Hf6Al2CN (C2/m)

Hf6Al2CN was derived from Hf3AlN (Cmcm) by replacing 50% of the N by C in an ordered pattern.

Method
The geometry is from PBEsol (420 eV cutoff) under symmetry constraints. Values from the machine-learned potential PET-OMAD-S and r2SCAN follow a separate relaxation.

Computing times, on virtual CPUs of a shared Intel Xeon (Granite Rapids) server
Method | k-points | One run
PBEsol | 9×9×4 | 5 min on 1 CPU
r2SCAN | 9×9×4 | 2.8 min on 2 CPUs
PET-OMAD-S | n/a | under 1 s on 1 CPU
One run is the wall time to compute the 10-atom cell from scratch, at fixed geometry with those k-points, plus any analysis of its bands, orbitals and charges, which differs between methods.

The density of states is a broadened average over interpolated bands, and can be 20% or more from the value at the Fermi level itself. The formation energy's elemental references include diamond-cubic C.

Structure
{"space_group": "C2/m (No. 12)", "abc_angstrom": [11.321, 3.307, 8.899], "angles": [90, 90.17, 90], "sites": [["C", "2c", 0, 0, 0.5], ["N", "2a", 0, 0, 0], ["Al", "4i", 0.2512, 0, 0.248], ["Hf", "4i", 0.3706, 0, 0.5422], ["Hf", "4i", 0.6277, 0, 0.0394], ["Hf", "4i", 0.0413, 0, 0.7503]]}

Stability
At 0 K, PBEsol finds no imaginary vibration at the zone centre.

Properties
Property | PBEsol | PET-OMAD-S | r2SCAN
Formation energy (eV/atom) | −0.828 | −0.842 | n/a
Volume per atom (Å³) | 16.66 | 16.70 | 16.95
Bulk modulus (GPa) | 155 | 134 | n/a
Density of states within 0.4 eV of E_F (states/eV per atom) | 0.53 | n/a | 0.48
Shear modulus (GPa) | 104 | 81 | n/a
Debye temperature from elasticity (K) | 388 | 344 | n/a

It has no band gap in PBEsol, and the states at the Fermi level are mainly Hf d.